Relaxed structures: NbRu5Al4

Films of NbRu5Al4 with (110) faces were cut to different thicknesses. Each has the bulk's composition, and bare surfaces. The in-plane lattice was held at the bulk's, and all atoms relaxed.

The (110) surface of NbRu5Al4 (P4/mmm), 4.3 Å film, relaxed in r2SCAN:
20
Lattice="14.9575 0 0 0 4.3031 0 0 0 15.1445" pbc="T T F"
Nb 0 2.152 6.397
Ru 7.479 0 6.529
Al 3.059 2.152 6.477
Al 11.898 2.152 6.477
Ru 1.487 0 6.623
Ru 4.495 0 6.552
Ru 10.463 0 6.552
Ru 13.47 0 6.623
Al 5.995 2.152 6.553
Al 8.962 2.152 6.553
Ru 1.487 2.152 8.521
Ru 13.47 2.152 8.521
Al 5.995 0 8.591
Al 8.962 0 8.591
Ru 4.495 2.152 8.593
Ru 7.479 2.152 8.615
Ru 10.463 2.152 8.593
Nb 0 0 8.748
Al 3.059 0 8.667
Al 11.898 0 8.667

The (110) surface of NbRu5Al4 (P4/mmm), 4.3 Å film, relaxed in PBEsol:
20
Lattice="14.9093 0 0 0 4.2887 0 0 0 15.1445" pbc="T T F"
Al 2.974 2.144 6.329
Al 11.935 2.144 6.329
Nb 0 2.144 6.419
Al 6.066 2.144 6.395
Al 8.844 2.144 6.395
Ru 1.503 0 6.632
Ru 7.455 0 6.558
Ru 13.406 0 6.632
Ru 4.5 0 6.784
Ru 10.41 0 6.784
Ru 4.5 2.144 8.361
Ru 10.41 2.144 8.361
Ru 1.503 2.144 8.512
Ru 13.406 2.144 8.512
Ru 7.455 2.144 8.586
Nb 0 0 8.726
Al 6.066 0 8.75
Al 8.844 0 8.75
Al 2.974 0 8.815
Al 11.935 0 8.815

The (110) surface of NbRu5Al4 (P4/mmm), 6.4 Å film, relaxed in r2SCAN:
30
Lattice="14.9575 0 0 0 4.3031 0 0 0 17.2889" pbc="T T F"
Nb 0 2.152 6.387
Al 3.066 2.152 6.48
Al 11.891 2.152 6.48
Ru 1.58 0 6.587
Ru 4.505 0 6.552
Ru 7.479 0 6.573
Ru 10.453 0 6.552
Ru 13.378 0 6.587
Al 5.997 2.152 6.586
Al 8.961 2.152 6.586
Nb 0 0 8.644
Al 3.094 0 8.644
Al 5.99 0 8.644
Al 8.968 0 8.644
Al 11.863 0 8.644
Ru 1.486 2.152 8.644
Ru 4.463 2.152 8.644
Ru 7.479 2.152 8.644
Ru 10.495 2.152 8.644
Ru 13.472 2.152 8.644
Ru 1.58 0 10.702
Ru 4.505 0 10.737
Ru 7.479 0 10.716
Ru 10.453 0 10.737
Ru 13.378 0 10.702
Al 5.997 2.152 10.703
Al 8.961 2.152 10.703
Al 3.066 2.152 10.809
Al 11.891 2.152 10.809
Nb 0 2.152 10.902

The (110) surface of NbRu5Al4 (P4/mmm), 6.4 Å film, relaxed in PBEsol:
30
Lattice="14.9093 0 0 0 4.2887 0 0 0 17.2889" pbc="T T F"
Nb 0 2.144 6.408
Al 3.046 2.144 6.454
Al 11.863 2.144 6.454
Ru 1.571 0 6.598
Ru 4.487 0 6.57
Ru 7.455 0 6.6
Ru 10.422 0 6.57
Ru 13.339 0 6.598
Al 5.972 2.144 6.565
Al 8.937 2.144 6.565
Nb 0 0 8.644
Al 3.073 0 8.644
Al 5.962 0 8.644
Al 8.948 0 8.644
Al 11.837 0 8.644
Ru 1.486 2.144 8.644
Ru 4.446 2.144 8.644
Ru 7.455 2.144 8.644
Ru 10.463 2.144 8.644
Ru 13.423 2.144 8.644
Ru 1.571 0 10.691
Ru 4.487 0 10.719
Ru 7.455 0 10.689
Ru 10.422 0 10.719
Ru 13.339 0 10.691
Al 5.972 2.144 10.724
Al 8.937 2.144 10.724
Al 3.046 2.144 10.835
Al 11.863 2.144 10.835
Nb 0 2.144 10.881

The (110) surface of NbRu5Al4 (P4/mmm), 8.6 Å film, relaxed in r2SCAN:
40
Lattice="14.9575 0 0 0 4.3031 0 0 0 19.4334" pbc="T T F"
Nb 0 2.152 6.342
Ru 4.517 0 6.54
Ru 10.441 0 6.54
Al 3.076 2.152 6.482
Al 11.882 2.152 6.482
Ru 1.575 0 6.574
Ru 7.479 0 6.606
Ru 13.382 0 6.574
Al 6.004 2.152 6.597
Al 8.954 2.152 6.597
Nb 0 0 8.576
Ru 1.516 2.152 8.626
Ru 13.441 2.152 8.626
Al 3.094 0 8.656
Al 5.978 0 8.675
Al 8.98 0 8.675
Al 11.863 0 8.656
Ru 4.475 2.152 8.662
Ru 7.479 2.152 8.685
Ru 10.483 2.152 8.662
Ru 7.479 0 10.749
Ru 1.516 0 10.808
Ru 4.475 0 10.772
Ru 10.483 0 10.772
Ru 13.441 0 10.808
Al 3.094 2.152 10.777
Al 5.978 2.152 10.758
Al 8.98 2.152 10.758
Al 11.863 2.152 10.777
Nb 0 2.152 10.857
Al 6.004 0 12.836
Al 8.954 0 12.836
Ru 7.479 2.152 12.827
Ru 1.575 2.152 12.859
Ru 4.517 2.152 12.894
Ru 10.441 2.152 12.894
Ru 13.382 2.152 12.859
Al 3.076 0 12.952
Al 11.882 0 12.952
Nb 0 0 13.091

The (110) surface of NbRu5Al4 (P4/mmm), 8.6 Å film, relaxed in PBEsol:
40
Lattice="14.9093 0 0 0 4.2887 0 0 0 19.4334" pbc="T T F"
Nb 0 2.144 6.361
Al 3.051 2.144 6.453
Al 11.858 2.144 6.453
Ru 1.563 0 6.589
Ru 4.503 0 6.574
Ru 7.455 0 6.639
Ru 10.407 0 6.574
Ru 13.346 0 6.589
Al 5.98 2.144 6.569
Al 8.929 2.144 6.569
Nb 0 0 8.584
Ru 1.511 2.144 8.627
Ru 13.398 2.144 8.627
Al 3.07 0 8.667
Al 5.955 0 8.695
Al 8.955 0 8.695
Al 11.839 0 8.667
Ru 4.457 2.144 8.655
Ru 7.455 2.144 8.673
Ru 10.453 2.144 8.655
Al 5.955 2.144 10.738
Al 8.955 2.144 10.738
Ru 1.511 0 10.807
Ru 4.457 0 10.779
Ru 7.455 0 10.76
Ru 10.453 0 10.779
Ru 13.398 0 10.807
Nb 0 2.144 10.849
Al 3.07 2.144 10.766
Al 11.839 2.144 10.766
Ru 1.563 2.144 12.844
Ru 7.455 2.144 12.795
Ru 13.346 2.144 12.844
Al 5.98 0 12.864
Al 8.929 0 12.864
Ru 4.503 2.144 12.86
Ru 10.407 2.144 12.86
Al 3.051 0 12.98
Al 11.858 0 12.98
Nb 0 0 13.073
